Relaxed structures: TaCo4Al3

In TaCo4Al3, one Al atom in 12 (site 2 of 2) was replaced by Zn or Ga. All runs used one cell of 32 atoms, in which the atoms and the lattice relaxed.

Zn substituting for Al (site 2 of 2) in TaCo4Al3 (I4/mmm), 1 in 12, spin-polarized, relaxed in r2SCAN:
{"group": "I4mm", "cell": {"a": 5.809, "c": 23.143}, "sites": [["Al", "2a", 0, 0, 0.0002], ["Al", "2a", 0, 0, 0.1235], ["Al", "2a", 0, 0, 0.3762], ["Al", "2a", 0, 0, 0.5004], ["Al", "2a", 0, 0, 0.8761], ["Al", "4b", 0, 0.5, 0.1264], ["Al", "4b", 0, 0.5, 0.2501], ["Al", "4b", 0, 0.5, 0.3737], ["Co", "8c", 0.2484, 0.2484, 0.1866], ["Co", "8c", 0.2486, 0.2486, 0.0634], ["Co", "8c", 0.2495, 0.2495, 0.8134], ["Co", "8c", 0.2499, 0.2499, 0.4365], ["Ta", "2a", 0, 0, 0.2499], ["Ta", "2a", 0, 0, 0.7493], ["Ta", "4b", 0, 0.5, 0.0002], ["Zn", "2a", 0, 0, 0.6243]]}

Zn substituting for Al (site 2 of 2) in TaCo4Al3 (I4/mmm), 1 in 12, spin-polarized, relaxed in PBEsol:
{"group": "I4mm", "cell": {"a": 5.778, "c": 23.069}, "sites": [["Al", "2a", 0, 0, 0.1236], ["Al", "2a", 0, 0, 0.3761], ["Al", "2a", 0, 0, 0.5006], ["Al", "2a", 0, 0, 0.8761], ["Al", "2a", 0, 0, 0], ["Al", "4b", 0, 0.5, 0.1263], ["Al", "4b", 0, 0.5, 0.2501], ["Al", "4b", 0, 0.5, 0.3738], ["Co", "8c", 0.2483, 0.2483, 0.1866], ["Co", "8c", 0.2483, 0.2483, 0.0633], ["Co", "8c", 0.2494, 0.2494, 0.8134], ["Co", "8c", 0.2498, 0.2498, 0.4365], ["Ta", "2a", 0, 0, 0.25], ["Ta", "2a", 0, 0, 0.7492], ["Ta", "4b", 0, 0.5, 0.0001], ["Zn", "2a", 0, 0, 0.6243]]}

Zn substituting for Al (site 2 of 2) in TaCo4Al3 (I4/mmm), 1 in 12, spin-polarized, relaxed in r2SCAN+rVV10:
{"group": "I4mm", "cell": {"a": 5.794, "c": 23.092}, "sites": [["Al", "2a", 0, 0, 0.0002], ["Al", "2a", 0, 0, 0.1235], ["Al", "2a", 0, 0, 0.3762], ["Al", "2a", 0, 0, 0.5005], ["Al", "2a", 0, 0, 0.8762], ["Al", "4b", 0, 0.5, 0.1264], ["Al", "4b", 0, 0.5, 0.25], ["Al", "4b", 0, 0.5, 0.3737], ["Co", "8c", 0.2484, 0.2484, 0.1865], ["Co", "8c", 0.2487, 0.2487, 0.0635], ["Co", "8c", 0.2495, 0.2495, 0.8134], ["Co", "8c", 0.2499, 0.2499, 0.4365], ["Ta", "2a", 0, 0, 0.2499], ["Ta", "2a", 0, 0, 0.7493], ["Ta", "4b", 0, 0.5, 0.0002], ["Zn", "2a", 0, 0, 0.6243]]}

Ga substituting for Al (site 2 of 2) in TaCo4Al3 (I4/mmm), 1 in 12, spin-polarized, relaxed in r2SCAN:
{"group": "I4mm", "cell": {"a": 5.809, "c": 23.162}, "sites": [["Al", "2a", 0, 0, 0.0002], ["Al", "2a", 0, 0, 0.1236], ["Al", "2a", 0, 0, 0.3762], ["Al", "2a", 0, 0, 0.4995], ["Al", "2a", 0, 0, 0.8762], ["Al", "4b", 0, 0.5, 0.1262], ["Al", "4b", 0, 0.5, 0.2501], ["Al", "4b", 0, 0.5, 0.3737], ["Co", "8c", 0.2492, 0.2492, 0.1866], ["Co", "8c", 0.2496, 0.2496, 0.5635], ["Co", "8c", 0.2498, 0.2498, 0.8134], ["Co", "8c", 0.2499, 0.2499, 0.9365], ["Ga", "2a", 0, 0, 0.6245], ["Ta", "2a", 0, 0, 0.2499], ["Ta", "2a", 0, 0, 0.7499], ["Ta", "4b", 0, 0.5, 0.4999]]}

Ga substituting for Al (site 2 of 2) in TaCo4Al3 (I4/mmm), 1 in 12, spin-polarized, relaxed in PBEsol:
{"group": "I4mm", "cell": {"a": 5.79, "c": 23.035}, "sites": [["Al", "2a", 0, 0, 0.0002], ["Al", "2a", 0, 0, 0.1236], ["Al", "2a", 0, 0, 0.3761], ["Al", "2a", 0, 0, 0.4996], ["Al", "2a", 0, 0, 0.8761], ["Al", "4b", 0, 0.5, 0.1262], ["Al", "4b", 0, 0.5, 0.25], ["Al", "4b", 0, 0.5, 0.3738], ["Co", "8c", 0.2493, 0.2493, 0.1865], ["Co", "8c", 0.2494, 0.2494, 0.5636], ["Co", "8c", 0.2498, 0.2498, 0.8134], ["Co", "8c", 0.2499, 0.2499, 0.9365], ["Ga", "2a", 0, 0, 0.6245], ["Ta", "2a", 0, 0, 0.2499], ["Ta", "2a", 0, 0, 0.7499], ["Ta", "4b", 0, 0.5, 0]]}

Ga substituting for Al (site 2 of 2) in TaCo4Al3 (I4/mmm), 1 in 12, spin-polarized, relaxed in r2SCAN+rVV10:
{"group": "I4mm", "cell": {"a": 5.796, "c": 23.104}, "sites": [["Al", "2a", 0, 0, 0.0002], ["Al", "2a", 0, 0, 0.1235], ["Al", "2a", 0, 0, 0.3762], ["Al", "2a", 0, 0, 0.4996], ["Al", "2a", 0, 0, 0.8762], ["Al", "4b", 0, 0.5, 0.1263], ["Al", "4b", 0, 0.5, 0.2501], ["Al", "4b", 0, 0.5, 0.3737], ["Co", "8c", 0.2493, 0.2493, 0.1865], ["Co", "8c", 0.2495, 0.2495, 0.5635], ["Co", "8c", 0.2498, 0.2498, 0.8134], ["Co", "8c", 0.2499, 0.2499, 0.9365], ["Ga", "2a", 0, 0, 0.6244], ["Ta", "2a", 0, 0, 0.2499], ["Ta", "2a", 0, 0, 0.7499], ["Ta", "4b", 0, 0.5, 0.5]]}
